Relaxed structures: Rb4NiO4

Films of Rb4NiO4 with (010) faces were cut to different thicknesses. Each has the bulk's composition, and bare surfaces. Indices refer to the conventional cell of the ordered crystal (C2/m). The in-plane lattice was held at the bulk's, and all atoms relaxed.

The (010) surface of Rb4NiO4 (C2/m), 6.3 Å film, spin-polarized, relaxed in r2SCAN:
18
Lattice="6.1405 0.0253 0 -2.5868 9.0692 0 0 0 18.7196" pbc="T T F"
Rb 0.116 2.954 6.555
Rb 3.438 6.141 6.555
O 3.665 4.004 7.913
O -0.112 5.091 7.913
O 0.521 1.194 8.364
O 3.032 7.901 8.364
Rb 3.617 1.481 8.579
Rb -0.063 7.613 8.579
Ni -1.293 4.535 9.154
Ni 0 0 9.566
Rb 1.23 3.079 10.14
Rb 2.323 6.016 10.14
O 4.326 3.366 10.356
O -0.772 5.728 10.356
O 1.182 0.556 10.807
O 2.372 8.538 10.807
Rb 4.731 1.606 12.165
Rb -1.178 7.488 12.165

The (010) surface of Rb4NiO4 (C2/m), 6.3 Å film, spin-polarized, relaxed in PBEsol:
18
Lattice="6.1554 0.0007 0 -2.6292 8.9889 0 0 0 18.7196" pbc="T T F"
Rb 0.049 2.921 6.582
Rb 3.477 6.068 6.582
O 3.7 3.909 7.878
O -0.173 5.081 7.878
O 0.585 1.162 8.366
O 2.941 7.828 8.366
Rb 3.621 1.452 8.601
Rb -0.094 7.538 8.601
Ni -1.315 4.494 9.149
Ni 0 0 9.571
Rb 1.22 3.043 10.119
Rb 2.306 5.946 10.119
O 4.256 3.334 10.354
O -0.73 5.656 10.354
O 1.141 0.586 10.842
O 2.385 8.404 10.842
Rb 4.792 1.574 12.137
Rb -1.265 7.416 12.137

The (010) surface of Rb4NiO4 (C2/m), 12.7 Å film, spin-polarized, relaxed in r2SCAN:
36
Lattice="6.1405 0.0253 0 -2.5868 9.0692 0 0 0 25.0689" pbc="T T F"
O 4.061 3.718 6.668
O -0.507 5.376 6.668
Rb 1.604 2.955 7.594
Rb 1.95 6.14 7.594
Rb 4.738 1.281 7.898
Rb -1.184 7.814 7.898
Ni -1.293 4.535 8.019
O 3.836 3.628 9.19
O -0.282 5.467 9.19
O 0.896 0.955 9.433
O 2.657 8.139 9.433
Ni 0 0 10.74
Rb 3.169 1.725 10.968
Rb -0.031 3.45 11.044
Rb 3.585 5.645 11.044
Rb 0.385 7.369 10.968
O 0.859 0.93 12.028
O 2.695 8.164 12.028
O 3.989 3.63 13.041
O -0.435 5.465 13.041
Rb 4.878 1.11 14.025
Rb -1.325 7.984 14.025
Rb 1.679 2.835 14.1
Rb 1.875 6.26 14.1
Ni -1.293 4.535 14.329
O 3.951 3.605 15.636
O -0.397 5.49 15.636
O 1.011 0.932 15.879
O 2.543 8.162 15.879
Ni 0 0 17.05
Rb 0.109 3.279 17.171
Rb 3.444 5.815 17.171
Rb 3.243 1.605 17.475
Rb 0.31 7.489 17.475
O 0.786 0.842 18.401
O 2.767 8.253 18.401

The (010) surface of Rb4NiO4 (C2/m), 12.7 Å film, spin-polarized, relaxed in PBEsol:
36
Lattice="6.1554 0.0007 0 -2.6292 8.9889 0 0 0 25.0689" pbc="T T F"
O 4.009 3.611 6.746
O -0.482 5.379 6.746
Rb 1.592 2.906 7.657
Rb 1.935 6.084 7.657
Rb 4.751 1.239 7.957
Ni -1.315 4.494 8.022
Rb -1.225 7.75 7.957
O 3.87 3.571 9.229
O -0.343 5.419 9.229
O 0.889 0.958 9.457
O 2.637 8.032 9.457
Ni 0 0 10.766
Rb 3.136 1.7 10.984
Rb 0.39 7.289 10.984
Rb -0.068 3.409 11.073
Rb 3.595 5.581 11.073
O 0.862 0.932 12.056
O 2.664 8.058 12.056
O 3.978 3.563 13.013
O -0.452 5.426 13.013
Rb 4.909 1.086 13.996
Rb -1.383 7.903 13.996
Rb 1.705 2.795 14.085
Rb 1.821 6.195 14.085
Ni -1.315 4.494 14.303
O 3.952 3.537 15.612
O -0.426 5.453 15.612
O 0.971 0.924 15.84
O 2.555 8.065 15.84
Ni 0 0 17.047
Rb 0.09 3.256 17.112
Rb 3.436 5.734 17.112
Rb 3.249 1.589 17.411
Rb 0.277 7.4 17.411
O 0.832 0.885 18.323
O 2.694 8.105 18.323
